Ga4Al2P4SbAs (Cmmm)

Ga4Al2P4SbAs was derived from In2AlP2As (I4/mmm; itself made from InP by substitution) by replacing In by Ga, then replacing 50% of the As by Sb in an ordered pattern.

Method
Structure relaxed by r2SCAN in the program VASP. Also run on that structure: the hybrid HSE06 (VASP) and LDA (GPAW). Relaxed separately: the machine-learned potential SevenNet-l3i5.

Computing times, on virtual CPUs of a shared Intel Xeon server
Method | k-points | One run
r2SCAN (VASP) | 6×6×6 | not given
LDA (GPAW) | 6×6×6 | 6 min on 2 CPUs
TPSS (VASP) | 6×6×6 | not given
r2SCAN-L (VASP) | 6×6×6 | not given
HSE06 (VASP) | 6×6×6 | not given
SevenNet-l3i5 | n/a | under 1 s on 1 CPU
One run is the wall time to compute the 12-atom cell from scratch, at fixed geometry with those k-points, plus any analysis of its bands, orbitals and charges, which differs between methods. HSE06 (VASP) takes its exact exchange from every second k-point along each axis.

A machine-learned potential finds that this structure, once disturbed, distorts and gains at least 291 meV per atom. The formation energy's elemental references include orthorhombic P. HSE06 tends to make a metal's bands too wide and its moments too large, so a GGA is often nearer to measurement. The density of states is a broadened average over interpolated bands, and can be 20% or more from the value at the Fermi level itself.

Structure
Orthorhombic, Cmmm (No. 65), with a = 5.270 Å, b = 15.651 Å, c = 5.284 Å
Al 2a (0, 0, 0), 2c (0, 1/2, 1/2)
P 4j (0, 0.3346, 1/2), 4i (0, 0.1625, 0)
Sb 2b (0, 1/2, 0)
As 2d (0, 0, 1/2)
Ga 4i (0, 0.3188, 0), 4j (0, 0.1705, 1/2)

Properties
Property | r2SCAN | HSE06 | SevenNet-l3i5 | LDA
Formation energy (eV/atom) | −0.021 | n/a | −0.072 | n/a
Volume per atom (Å³) | 18.16 | n/a | 18.13 | n/a
Density of states within 0.4 eV of E_F (states/eV per atom) | 0.42 | 0.36 | n/a | 0.46

It has no band gap in r2SCAN. It has none in HSE06 either. The tight-binding model GFN1-xTB has no result, as it failed a test of convergence.

Stability
At 0 K, SevenNet-l3i5 finds it unstable, with imaginary vibration at the zone centre (down to 95i cm⁻¹).